Computed properties of Zn2Cd2S3Se (Cm)

This crystal was derived from Zn4S3Se (Cm; itself made from ZnS by substitution) by replacing 50% of the Zn by Cd in an ordered pattern.

Structure relaxed by PBEsol in the program VASP. Also run on that structure: the hybrid HSE06@PBE (GPAW) and GLLB-SC (GPAW). Relaxed separately: the machine-learned potential PET-OMAD-S.

Computing times, on virtual CPUs of a shared server
Method | k-points | One run
PBEsol (VASP) | 7×7×7 | not given
GLLB-SC (GPAW) | 7×7×7 | 6.3 min on 2 CPUs
HSE06@PBE (GPAW) | 4×4×4 | 10 min on 4 CPUs
PET-OMAD-S | n/a | under 1 s on 1 CPU
One run is the wall time to compute the 8-atom cell from scratch, at fixed geometry with those k-points, plus any analysis of its bands, orbitals and charges, which differs between methods.

The formation energy's elemental references include the S8 molecule.

The crystal is monoclinic (Cm). Its primitive cell in extended XYZ format, in Å:
8
Lattice="0 3.9728 0 -3.311 0 6.1289 4.1619 -1.9864 6.0694" pbc="T T T"
S 2.563 1.986 7.696
S -1.731 1.986 8.33
S 0.466 0 10.849
Cd 1.819 1.986 10.119
Cd 0.239 1.986 6.746
Zn -0.488 1.986 1.017
Zn 1.779 0 3.481
Se 0.01 0 5.122

Property | Method and value
Band gap (eV) | PBEsol gives 1.06, HSE06@PBE gives 2.10, GLLB-SC gives 2.30
Formation energy (eV/atom) | PBEsol gives −0.657, PET-OMAD-S gives −0.671
Volume per atom (Å³) | PBEsol gives 22.65, PET-OMAD-S gives 22.61
Bulk modulus (GPa) | PET-OMAD-S gives 63
Harmonic-mean electron mass (m_e) | PBEsol gives 0.124, GLLB-SC gives 0.169
Harmonic-mean hole mass (m_e) | PBEsol gives 0.34, GLLB-SC gives 0.44

In PBEsol the gap is direct; the valence edge is mainly Se p and S p; the conduction edge is mainly S s and Zn s.

At 0 K, PET-OMAD-S finds no imaginary vibration in a supercell of 32 atoms. Its PBEsol energy of mixing from Zn4S3Se and Cd4S3Se in the Cm structure is +27 meV/atom.